Orthorhombic La2CuAuIn2Ga4 from first principles

La2CuAuIn2Ga4 was derived from LaCuInGa2 (Imm2) by making a 1 + 1 superlattice of Cu and Au (001) planes ({001} on the underlying tetragonal axes).

How was it computed?
VASP relaxed the cell in r2SCAN, with PBE PAW potentials (Cu, Ga_d, In_d, La, Au), a 500 eV cutoff, Gaussian smearing of 0.1 eV. That geometry also served for optPBE-vdW (VASP). A copy was also relaxed with PBEsol (VASP) and the machine-learned potential PET-MAD-S 1.6.

Computing times, on virtual CPUs of a shared Intel Xeon server
Method | k-points | One run
r2SCAN (VASP) | 8×8×3 | not given
r2SCAN (GPAW) | 8×8×3 | 9.2 min on 8 CPUs
PBEsol (VASP) | 8×8×3 | not given
optPBE-vdW (VASP) | 8×8×3 | not given
PET-MAD-S 1.6 | n/a | under 1 s on 1 CPU
One run is the wall time to compute the 10-atom cell from scratch, at fixed geometry with those k-points, plus any analysis of its bands, orbitals and charges, which differs between methods.

optPBE-vdW is a nonlocal van der Waals functional whose exchange was fitted to molecular dimers. The density of states is a broadened average over interpolated bands, and can be 20% or more from the value at the Fermi level itself. The k-mesh alone can make changes of about 3% in the density of states, so its trend here is hardly resolved.

What does the calculation predict?
Method | Formation energy (eV/atom) | Volume per atom (Å³) | Bulk modulus (GPa) | Density of states within 0.4 eV of E_F (states/eV per atom)
r2SCAN | −0.622 | 21.41 | n/a | 0.29
PBEsol | −0.567 | 20.85 | n/a | 0.31
PET-MAD-S 1.6 | −0.618 | 21.29 | 81 | n/a
optPBE-vdW | n/a | n/a | n/a | 0.34

It has no band gap in r2SCAN.

What is known of its stability?
At 0 K, PET-MAD-S 1.6 finds no imaginary vibration in a supercell of 40 atoms.

Where are the atoms?
The crystal is orthorhombic (Pmm2). Its primitive cell in POSCAR format:
La2CuAuIn2Ga4
1.0
4.366 0 0
0 4.4385 0
0 0 11.0463
Au Cu Ga In La
1 1 4 2 2
Direct
0.5 0.5 0.1242
0 0 0.6308
0 0 0.4158
0.5 0.5 0.899
0 0.5 0.2604
0.5 0 0.7473
0.5 0 0.2627
0 0.5 0.7485
0.5 0.5 0.5018
0 0 0.9939